TbCuC2 (Amm2)

This crystal was derived from TbNiC2 (Amm2) by replacing Ni by Cu.

Structure relaxed by PBEsol in our DFT code. Also run on that structure: the hybrid HSE06 (our DFT code) and PBEsol+U (VASP; U = 6 eV on Tb f).

Computing times, on virtual CPUs of a shared AMD EPYC server
Method | k-points | One run
PBEsol (our DFT code) | 11×11×11 | 1.7 min on 2 CPUs
PBEsol+U (VASP) | 11×11×11 | not given
r2SCAN (our DFT code) | 11×11×11 | 2.4 min on 2 CPUs
MS-B86bl (VASP) | 11×11×11 | not given
HSE06 (our DFT code) | 9×9×9 | 6.2 min on 6 CPUs
One run is the wall time to compute the 4-atom cell from scratch, at fixed geometry with those k-points, plus any analysis of its bands, orbitals and charges, which differs between methods.

The formation energy's elemental references include diamond-cubic C. PBEsol: Without U the 4f levels lie too near the Fermi level. HSE06: An open 4f shell can settle in one of several states, which need not be the lowest. PBEsol+U: An open 4f shell can settle in one of several states. The Fermi velocity is from interpolated bands, which at times puts it 10 to 20% too low. HSE06 tends to make a metal's bands too wide and its moments too large, so a GGA is often nearer to measurement. The density of states is a broadened average over interpolated bands, and can be 20% or more from the value at the Fermi level itself. Bulk TbCuC2 was computed with parallel spins. At its relaxed geometry under PBEsol, the lower of two antiparallel starts ends within 15 meV per magnetic atom, so the true order is left open.

The crystal is orthorhombic, Amm2 (No. 38), with a = 3.496 Å, b = 4.498 Å, c = 6.183 Å. Its sites are C 4e (1/2, 0.153, 0.301); Cu 2b (1/2, 0, 0.611); Tb 2a (0, 0, 0.998).

Property | PBEsol | HSE06 | PBEsol+U
Formation energy (eV/atom) | −0.082 | n/a | n/a
Spin moment per atom (μB) | 1.44 | 1.52 | 1.52
Volume per atom (Å³) | 12.15 | n/a | n/a
Density of states at E_F (states/eV per atom) | 1.84 | 0.16 | 0.22
Mean Fermi velocity (10⁵ m/s) | 0.8 | n/a | 5.4

It has no band gap in PBEsol, and the states at the Fermi level are mainly Tb f. It has none in HSE06 either.

At 0 K, the machine-learned potential SevenNet-0 finds no imaginary vibration in a supercell of 64 atoms.